Relaxed structures: Ti4ZnInN2

In Ti4ZnInN2, every N atom was replaced by C, O or P. Each began in the structure of Ti4ZnInN2, and the atoms and the lattice relaxed within its symmetry.

Ti4ZnInN2 (P-6m2), relaxed in SOGGA (VASP):
{"group": "P-6m2", "cell": {"a": 3.016, "c": 13.507}, "sites": [["In", "1d", "1/3", "2/3", 0.5], ["N", "2i", "2/3", "1/3", 0.2418], ["Ti", "2g", 0, 0, 0.3239], ["Ti", "2h", "1/3", "2/3", 0.1604], ["Zn", "1a", 0, 0, 0]]}

Ti4ZnInN2 (P-6m2), relaxed in rVV10+U (VASP):
{"group": "P-6m2", "cell": {"a": 3.097, "c": 13.894}, "sites": [["In", "1d", "1/3", "2/3", 0.5], ["N", "2i", "2/3", "1/3", 0.2411], ["Ti", "2g", 0, 0, 0.3258], ["Ti", "2h", "1/3", "2/3", 0.1579], ["Zn", "1a", 0, 0, 0]]}

Ti4ZnInN2 (P-6m2), relaxed in optB88-vdW (SIESTA):
{"group": "P-6m2", "cell": {"a": 3.06, "c": 13.683}, "sites": [["In", "1d", "1/3", "2/3", 0.5], ["N", "2i", "2/3", "1/3", 0.2415], ["Ti", "2g", 0, 0, 0.3237], ["Ti", "2h", "1/3", "2/3", 0.1598], ["Zn", "1a", 0, 0, 0]]}

Ti4ZnInC2 (P-6m2), relaxed in SOGGA (VASP):
{"group": "P-6m2", "cell": {"a": 3.057, "c": 13.804}, "sites": [["C", "2i", "2/3", "1/3", 0.2442], ["In", "1d", "1/3", "2/3", 0.5], ["Ti", "2g", 0, 0, 0.3251], ["Ti", "2h", "1/3", "2/3", 0.162], ["Zn", "1a", 0, 0, 0]]}

Ti4ZnInC2 (P-6m2), relaxed in rVV10+U (VASP):
{"group": "P-6m2", "cell": {"a": 3.148, "c": 14.082}, "sites": [["C", "2i", "2/3", "1/3", 0.2441], ["In", "1d", "1/3", "2/3", 0.5], ["Ti", "2g", 0, 0, 0.3259], ["Ti", "2h", "1/3", "2/3", 0.1603], ["Zn", "1a", 0, 0, 0]]}

Ti4ZnInC2 (P-6m2), relaxed in optB88-vdW (SIESTA):
{"group": "P-6m2", "cell": {"a": 3.103, "c": 13.952}, "sites": [["C", "2i", "2/3", "1/3", 0.2438], ["In", "1d", "1/3", "2/3", 0.5], ["Ti", "2g", 0, 0, 0.3245], ["Ti", "2h", "1/3", "2/3", 0.1614], ["Zn", "1a", 0, 0, 0]]}

Ti4ZnInO2 (P-6m2), relaxed in SOGGA (VASP):
{"group": "P-6m2", "cell": {"a": 3.01, "c": 13.52}, "sites": [["In", "1d", "1/3", "2/3", 0.5], ["O", "2i", "2/3", "1/3", 0.2402], ["Ti", "2g", 0, 0, 0.3265], ["Ti", "2h", "1/3", "2/3", 0.1573], ["Zn", "1a", 0, 0, 0]]}

Ti4ZnInO2 (P-6m2), relaxed in rVV10+U (VASP):
{"group": "P-6m2", "cell": {"a": 3.068, "c": 14.162}, "sites": [["In", "1d", "1/3", "2/3", 0.5], ["O", "2i", "2/3", "1/3", 0.2391], ["Ti", "2g", 0, 0, 0.3301], ["Ti", "2h", "1/3", "2/3", 0.1527], ["Zn", "1a", 0, 0, 0]]}

Ti4ZnInO2 (P-6m2), relaxed in optB88-vdW (SIESTA):
{"group": "P-6m2", "cell": {"a": 3.047, "c": 13.751}, "sites": [["In", "1d", "1/3", "2/3", 0.5], ["O", "2i", "2/3", "1/3", 0.2393], ["Ti", "2g", 0, 0, 0.3268], ["Ti", "2h", "1/3", "2/3", 0.1557], ["Zn", "1a", 0, 0, 0]]}

Ti4ZnInP2 (P-6m2), relaxed in PBEsol (our DFT code):
{"group": "P-6m2", "cell": {"a": 3.36, "c": 13.822}, "sites": [["In", "1d", "1/3", "2/3", 0.5], ["P", "2i", "2/3", "1/3", 0.2395], ["Ti", "2g", 0, 0, 0.3382], ["Ti", "2h", "1/3", "2/3", 0.1415], ["Zn", "1a", 0, 0, 0]]}

Ti4ZnInP2 (P-6m2), relaxed in SOGGA (VASP):
{"group": "P-6m2", "cell": {"a": 3.342, "c": 13.849}, "sites": [["In", "1d", "1/3", "2/3", 0.5], ["P", "2i", "2/3", "1/3", 0.2397], ["Ti", "2g", 0, 0, 0.3384], ["Ti", "2h", "1/3", "2/3", 0.1416], ["Zn", "1a", 0, 0, 0]]}

Ti4ZnInP2 (P-6m2), relaxed in rVV10+U (VASP):
{"group": "P-6m2", "cell": {"a": 3.451, "c": 14.129}, "sites": [["In", "1d", "1/3", "2/3", 0.5], ["P", "2i", "2/3", "1/3", 0.2393], ["Ti", "2g", 0, 0, 0.34], ["Ti", "2h", "1/3", "2/3", 0.1391], ["Zn", "1a", 0, 0, 0]]}

Ti4ZnInP2 (P-6m2), relaxed in HSE06 (our DFT code):
{"group": "P-6m2", "cell": {"a": 3.363, "c": 14.0}, "sites": [["In", "1d", "1/3", "2/3", 0.5], ["P", "2i", "2/3", "1/3", 0.2404], ["Ti", "2g", 0, 0, 0.3383], ["Ti", "2h", "1/3", "2/3", 0.1432], ["Zn", "1a", 0, 0, 0]]}

Ti4ZnInP2 (P-6m2), relaxed in optB88-vdW (SIESTA):
{"group": "P-6m2", "cell": {"a": 3.416, "c": 13.956}, "sites": [["In", "1d", "1/3", "2/3", 0.5], ["P", "2i", "2/3", "1/3", 0.2391], ["Ti", "2g", 0, 0, 0.3381], ["Ti", "2h", "1/3", "2/3", 0.1408], ["Zn", "1a", 0, 0, 0]]}
